Relaxed structures: LaVO3

In LaVO3, one O atom in 24 (5-fold site) was replaced by H, As or Br. All runs used one cell of 40 atoms, in which the atoms and the lattice relaxed.

H substituting for O (5-fold site) in LaVO3 (Pnma), 1 in 24, spin-polarized, not the ground state, relaxed in PBEsol:
40
Lattice="-5.5168 -0.0077 -5.5184 5.4575 -0.0047 -5.4585 -0.0318 -7.7961 -5.4973" pbc="T T T"
O -1.276 -7.58 -14.933
La 0.06 -5.92 -13.801
V 2.661 -7.786 -13.702
O -0.072 -5.839 -11.407
V -0.058 -7.788 -10.998
La -2.606 -5.831 -10.96
V -0.026 -3.905 -10.997
La 2.846 -5.858 -10.938
O 0.065 -1.965 -10.616
O -3.977 -7.484 -9.83
O 1.497 -7.508 -9.795
O -4.003 -4.206 -9.806
O 1.525 -4.176 -9.792
O -1.238 -7.482 -9.43
O -1.228 -4.206 -9.422
O 4.254 -4.189 -9.394
O -2.79 -1.973 -8.606
O 2.794 -1.943 -8.603
La 0.145 -5.84 -8.266
V -2.817 -3.917 -8.234
V 2.713 -3.899 -8.222
La -0.237 -1.982 -8.217
O 2.655 -5.856 -7.835
O -2.919 -5.843 -7.846
O 1.141 -0.342 -7.052
H -4.316 -3.652 -7.046
O 1.154 -3.612 -7.034
O -1.632 -3.603 -6.673
O 3.94 -3.586 -6.68
O -1.583 -0.289 -6.694
O 3.889 -0.317 -6.653
O -0.137 -5.856 -5.888
V -0.045 -3.903 -5.489
La 2.519 -1.957 -5.507
La -2.893 -1.906 -5.487
V -5.51 -0.018 -5.53
O 0.008 -1.944 -5.087
La -0.209 -1.911 -2.724
V 2.715 -0.016 -2.731
O 1.173 -0.281 -1.555

H substituting for O (5-fold site) in LaVO3 (Pnma), 1 in 24, spin-polarized, not the ground state, relaxed in r2SCAN:
40
Lattice="-5.5766 0.0079 -5.5756 5.4926 -0.0089 -5.491 -0.0301 -7.8923 -5.5341" pbc="T T T"
O -1.321 -7.674 -15.071
La 0.022 -5.985 -13.914
V 2.66 -7.872 -13.8
O -0.094 -5.879 -11.514
V -0.068 -7.883 -11.082
V -0.041 -3.944 -11.085
La -2.64 -5.885 -11.042
La 2.846 -5.938 -11.018
O 0.035 -2.006 -10.689
O -4.04 -7.527 -9.884
O -4.014 -4.255 -9.883
O 1.524 -4.228 -9.892
O 1.478 -7.562 -9.845
O -1.276 -7.56 -9.524
O -1.228 -4.277 -9.472
O 4.288 -4.219 -9.454
O -2.811 -2.012 -8.705
O 2.793 -1.971 -8.689
La 0.145 -5.906 -8.33
V 2.728 -3.953 -8.281
V -2.858 -3.95 -8.301
La -0.253 -2.007 -8.277
V -2.842 -0.015 -8.32
O -2.981 -5.873 -7.883
O 2.712 -5.927 -7.866
H -4.387 -3.654 -7.127
O 1.15 -3.676 -7.088
O 1.158 -0.344 -7.081
O -1.583 -0.339 -6.764
O -1.701 -3.626 -6.727
O 3.969 -3.634 -6.701
O 3.924 -0.346 -6.735
O -0.171 -5.9 -5.939
V -0.051 -3.952 -5.529
La 2.554 -1.981 -5.54
La -2.931 -1.917 -5.533
O 0.046 -1.989 -5.113
La -0.231 -1.914 -2.755
O 1.199 -0.283 -1.546
V 0.01 -0.006 -0.016

As substituting for O (5-fold site) in LaVO3 (Pnma), 1 in 24, spin-polarized, not the ground state, relaxed in PBEsol:
40
Lattice="-5.5422 0.0004 -5.5425 5.6511 -0.0157 -5.6539 0.0654 -7.7545 -5.6092" pbc="T T T"
O 1.341 -7.652 -15.209
La -0.099 -6.002 -14.202
As 1.24 -3.9 -12.898
O 1.757 -7.564 -12.407
La 2.988 -5.72 -11.329
V 0.108 -7.701 -11.223
La -2.713 -5.957 -11.187
V 0.096 -0.064 -11.206
O -0.235 -5.834 -11.008
V -0.107 -3.899 -11.035
O -0.016 -1.945 -10.849
O -3.652 -3.976 -10.164
O 4.036 -7.55 -10.113
O 1.77 -4.064 -9.997
O 1.251 -7.663 -9.575
O -0.772 -3.878 -9.259
O -2.537 -1.934 -8.716
V -2.548 -3.87 -8.594
O -2.355 -5.824 -8.511
V -2.711 -7.707 -8.396
La 0.18 -5.828 -8.365
O 2.76 -1.947 -8.43
V -2.731 -0.066 -8.38
V 2.87 -3.901 -8.344
La 0.131 -1.934 -8.308
O 2.916 -5.855 -8.213
O 1.216 -3.885 -7.273
O -1.08 -0.1 -7.243
O -1.511 -3.711 -6.716
O -3.912 -0.209 -6.732
O 3.865 -3.795 -6.596
O 0.058 -5.824 -5.723
La 2.845 -1.815 -5.659
V 0.144 -3.869 -5.619
O 0.282 -1.914 -5.576
La -2.837 -2.058 -5.495
O -1.618 -0.229 -4.452
O -1.162 -3.871 -3.999
La -0.149 -1.765 -3.044
O -1.17 -0.118 -1.61

As substituting for O (5-fold site) in LaVO3 (Pnma), 1 in 24, spin-polarized, not the ground state, relaxed in r2SCAN:
40
Lattice="-5.5783 0.0006 -5.6362 5.7117 -0.0144 -5.7732 0.077 -7.7916 -5.7149" pbc="T T T"
O 1.389 -7.668 -15.467
La -0.051 -6.049 -14.466
As 1.28 -3.909 -13.135
O 1.789 -7.583 -12.609
O -1.667 -3.791 -12.307
V 0.15 -7.736 -11.453
La 3.041 -5.76 -11.524
La -2.694 -5.954 -11.389
V 0.141 -0.065 -11.43
O -0.195 -5.865 -11.265
V -0.022 -3.921 -11.243
O 0.076 -1.955 -11.042
O 4.112 -7.584 -10.338
O -3.701 -4.038 -10.338
O 1.764 -4.108 -10.192
O 4.536 -3.913 -9.81
O 1.276 -7.648 -9.719
O -0.879 -3.894 -9.484
O -2.59 -1.923 -8.939
V -2.612 -3.888 -8.712
V -2.716 -7.76 -8.552
O -2.348 -5.873 -8.649
O 2.783 -1.962 -8.621
La 0.165 -5.83 -8.527
V 2.914 -3.92 -8.502
La 0.122 -1.978 -8.48
O 2.989 -5.878 -8.349
O 1.24 -3.904 -7.436
O -1.059 -0.13 -7.431
O -1.494 -3.69 -6.827
O -3.935 -0.191 -6.811
O 0.045 -5.853 -5.861
La 2.899 -1.848 -5.767
V 0.149 -3.887 -5.728
O 0.327 -1.916 -5.658
La -2.85 -2.049 -5.56
O -1.603 -0.237 -4.562
La -0.111 -1.752 -3.122
V 2.841 -0.048 -2.905
O -1.163 -0.165 -1.683

Br substituting for O (5-fold site) in LaVO3 (Pnma), 1 in 24, spin-polarized, not the ground state, relaxed in PBEsol:
40
Lattice="-5.5518 0.0351 -5.5221 5.665 -0.0458 -5.6373 0.1124 -7.8279 -5.5866" pbc="T T T"
La 0.289 -6.029 -14.083
V 2.94 -7.785 -13.965
O 0.056 -5.85 -11.608
V 0.175 -7.762 -11.225
La -2.473 -5.872 -11.163
V 0.091 -0.071 -11.158
La 3.153 -5.868 -11.144
V 0.028 -3.955 -10.934
O 0.207 -1.995 -10.638
O 1.777 -4.269 -9.959
O -3.755 -4.214 -10.009
O 1.649 -7.593 -9.906
O -3.919 -7.528 -9.885
O 4.455 -7.566 -9.731
O -1.161 -7.452 -9.666
O 4.561 -4.208 -9.598
O -0.933 -4.356 -9.398
O -2.43 -2 -8.847
O 2.955 -1.966 -8.759
V -2.493 -3.987 -8.461
V 2.976 -3.947 -8.365
V -2.706 -0.059 -8.377
La 0.465 -5.892 -8.299
La -0.05 -1.992 -8.24
O 2.919 -5.936 -8.033
O -2.848 -5.844 -7.899
Br -4.439 -3.47 -7.271
O 1.281 -3.724 -7.212
O 1.295 -0.281 -7.16
O 4.111 -0.288 -6.893
O -1.48 -0.298 -6.836
O -1.53 -3.621 -6.716
O 3.958 -3.721 -6.612
O 0.012 -5.897 -5.924
La 2.692 -1.975 -5.658
V 0.108 -3.936 -5.555
La -2.866 -1.813 -5.487
O 0.153 -1.946 -5.305
La -0.318 -1.535 -3.026
O 1.273 -0.318 -1.551

Br substituting for O (5-fold site) in LaVO3 (Pnma), 1 in 24, spin-polarized, not the ground state, relaxed in r2SCAN:
40
Lattice="-5.6262 0.0358 -5.5726 5.7578 -0.0576 -5.7058 0.1307 -7.8877 -5.6539" pbc="T T T"
La 0.342 -6.096 -14.251
V 3.021 -7.866 -14.119
O 0.073 -5.909 -11.712
V 0.202 -7.826 -11.352
La -2.5 -5.922 -11.279
La 3.237 -5.915 -11.278
V 0.104 -0.08 -11.274
V 0.03 -4 -11.043
O 0.26 -2.056 -10.757
O -3.728 -4.25 -10.125
O 1.859 -4.315 -10.066
O 1.687 -7.659 -10.031
O -3.957 -7.585 -9.97
O 4.531 -7.607 -9.838
O -1.154 -7.523 -9.761
O 4.698 -4.289 -9.714
O -0.895 -4.362 -9.483
O -2.43 -2.051 -8.968
O 3.052 -2.022 -8.877
V -2.528 -4.008 -8.543
V 3.013 -3.986 -8.464
V -2.733 -0.053 -8.469
La 0.476 -5.941 -8.392
La -0.046 -2.004 -8.348
O 2.918 -5.95 -8.097
O -2.856 -5.869 -7.991
O 1.267 -3.721 -7.283
Br -4.498 -3.517 -7.343
O 1.338 -0.319 -7.244
O 4.185 -0.3 -6.985
O -1.48 -0.294 -6.912
O -1.584 -3.636 -6.795
O 3.996 -3.753 -6.711
O 0.027 -5.905 -6.007
La 2.731 -2.014 -5.728
V 0.111 -3.955 -5.63
La -2.904 -1.828 -5.549
O 0.147 -1.964 -5.348
La -0.317 -1.551 -3.039
O 1.31 -0.347 -1.573
